Relaxed structures: Zn6S3SeTe2

One point defect at a time was put into Zn6S3SeTe2: S vacancy (site 1 of 3); H interstitial; Li interstitial. The perfect cell has 24 atoms. Its lattice was held, and the atoms relaxed.

Zn6S3SeTe2 (Pmm2), relaxed in revPBE+D3(BJ) (CP2K):
{"group": "Pmm2", "cell": {"a": 4.008, "b": 4.009, "c": 16.739}, "sites": [["S", "1b", 0, 0.5, 0.4084], ["S", "1b", 0, 0.5, 0.7514], ["S", "1c", 0.5, 0, 0.2613], ["Se", "1c", 0.5, 0, 0.909], ["Te", "1b", 0, 0.5, 0.0899], ["Te", "1c", 0.5, 0, 0.5799], ["Zn", "1a", 0, 0, 0.3348], ["Zn", "1a", 0, 0, 0.677], ["Zn", "1a", 0, 0, 0.9929], ["Zn", "1d", 0.5, 0.5, 0.1871], ["Zn", "1d", 0.5, 0.5, 0.4828], ["Zn", "1d", 0.5, 0.5, 0.8254]]}

A neutral S vacancy (site 1 of 3) in Zn6S3SeTe2 (Pmm2), 24-atom cell, relaxed in PBEsol (VASP):
23
Lattice="-4.0066 4.0066 0 4.0066 4.0066 0 0 -4.0066 -16.8228" pbc="T T T"
Zn -0.142 -0.026 -16.689
Zn -0.112 3.937 -16.608
Se -0.062 -2.024 -15.252
Se -0.282 1.903 -15.164
Zn 1.852 1.482 -14.22
Zn -2.252 1.598 -13.449
S 2.14 -0.124 -12.646
Zn 0.496 4.227 -11.875
Zn 0.635 0.107 -10.979
Te 0.065 2.31 -9.92
Te -0.006 -2.037 -9.816
Zn -1.974 2.076 -8.229
Zn 1.989 2.12 -8.169
S -2.014 4.082 -6.939
S 2.017 4.106 -6.905
Zn -0.018 4.071 -5.667
Zn 0.005 0.042 -5.647
S -0.037 2.055 -4.399
S -0.047 6.049 -4.377
Zn -2.04 2.006 -3.124
Zn 1.944 2.023 -3.105
Te -2.139 3.996 -1.479
Te 1.908 4.015 -1.454

A neutral H interstitial in Zn6S3SeTe2 (Pmm2), 24-atom cell, spin-polarized, relaxed in PBEsol (VASP):
25
Lattice="-4.0066 4.0066 0 4.0066 4.0066 0 0 -4.0066 -16.8228" pbc="T T T"
Zn -3.926 -0.017 -16.732
Zn 0.08 0.017 -16.732
Se 0.08 -2.003 -15.354
Se 0.08 2.003 -15.308
Zn -1.951 2.003 -13.938
Zn 2.111 2.003 -13.938
S -1.923 0 -12.688
S 2.083 0 -12.688
Zn 0.08 0.129 -11.439
Zn 0.08 3.878 -11.439
Te 0.08 -2.003 -9.999
Te 0.08 2.003 -9.655
Zn -2.096 2.003 -8.107
Zn 2.256 2.003 -8.107
H 0.08 6.01 -7.518
S -1.923 4.007 -6.88
S 2.083 4.007 -6.88
Zn 0.08 -0.006 -5.648
Zn 0.08 4.012 -5.648
S 0.08 2.003 -4.401
S 0.08 6.01 -4.387
Zn -1.916 2.003 -3.15
Zn 2.076 2.003 -3.15
Te -1.923 4.007 -1.523
Te 2.083 4.007 -1.523

A neutral H interstitial in Zn6S3SeTe2 (Pmm2), 24-atom cell, spin-polarized, relaxed in revPBE+D3(BJ) (CP2K):
25
Lattice="-4.0094 4.0081 0 4.0094 4.0081 0 0 -4.0081 -16.7393" pbc="T T T"
Zn -3.929 -0.028 -16.647
Zn 0.08 0.028 -16.647
Se 0.08 -2.004 -15.285
Se 0.08 2.004 -15.222
Zn -1.958 2.004 -13.867
Zn 2.119 2.004 -13.867
S -1.925 0 -12.633
S 2.085 0 -12.633
Zn 0.08 0.078 -11.393
Zn 0.08 3.93 -11.393
Te 0.08 -2.004 -9.875
Te 0.08 2.004 -9.672
Zn -2.012 2.004 -8.098
Zn 2.173 2.004 -8.098
H 0.08 6.012 -7.185
S -1.925 4.008 -6.865
S 2.085 4.008 -6.865
Zn 0.08 -0.036 -5.646
Zn 0.08 4.044 -5.646
S 0.08 2.004 -4.433
S 0.08 6.012 -4.349
Zn -1.889 2.004 -3.162
Zn 2.049 2.004 -3.162
Te -1.925 4.008 -1.53
Te 2.085 4.008 -1.53

A neutral Li interstitial in Zn6S3SeTe2 (Pmm2), 24-atom cell, relaxed in PBEsol (VASP):
25
Lattice="-4.0066 4.0066 0 4.0066 4.0066 0 0 -4.0066 -16.8228" pbc="T T T"
Zn 0.022 0 -16.716
Zn -0.022 4.007 -16.716
Se 0 -2.003 -15.321
Se 0 2.003 -15.321
Zn -2.003 1.953 -13.942
Zn 2.003 2.053 -13.942
S 2.003 0 -12.766
S -2.003 0 -12.599
Zn 0.106 0 -11.508
Zn -0.106 4.007 -11.508
Te 0 -2.003 -9.76
Li -2.003 0 -9.778
Te 0 2.003 -9.76
Zn 2.003 1.903 -8.016
Zn -2.003 2.103 -8.016
S 2.003 4.007 -6.917
S -2.003 4.007 -6.762
Zn -0.046 0 -5.578
Zn 0.046 4.007 -5.578
S 0 2.003 -4.361
S 0 6.01 -4.361
Zn -2.003 2.024 -3.115
Zn 2.003 1.983 -3.115
Te -2.003 4.007 -1.478
Te 2.003 4.007 -1.524

A neutral Li interstitial in Zn6S3SeTe2 (Pmm2), 24-atom cell, relaxed in revPBE+D3(BJ) (CP2K):
25
Lattice="-4.0094 4.0081 0 4.0094 4.0081 0 0 -4.0081 -16.7393" pbc="T T T"
Zn 0.034 0 -16.63
Zn 3.975 0 -16.63
Se 0 -2.004 -15.236
Se 0 2.004 -15.236
Zn -2.005 1.946 -13.861
Zn 2.005 2.062 -13.861
S 2.005 0 -12.719
S -2.005 0 -12.516
Zn 0.12 0 -11.453
Zn -0.12 4.008 -11.453
Te 0 -2.004 -9.704
Li -2.005 0 -9.739
Te 0 2.004 -9.704
Zn 2.005 1.9 -7.962
Zn -2.005 2.108 -7.962
S 2.005 4.008 -6.882
S -2.005 4.008 -6.706
Zn -0.049 0 -5.555
Zn 0.049 4.008 -5.555
S 0 2.004 -4.353
S 0 6.012 -4.353
Zn -2.005 2.037 -3.121
Zn 2.005 1.971 -3.121
Te -2.005 4.008 -1.47
Te 2.005 4.008 -1.54
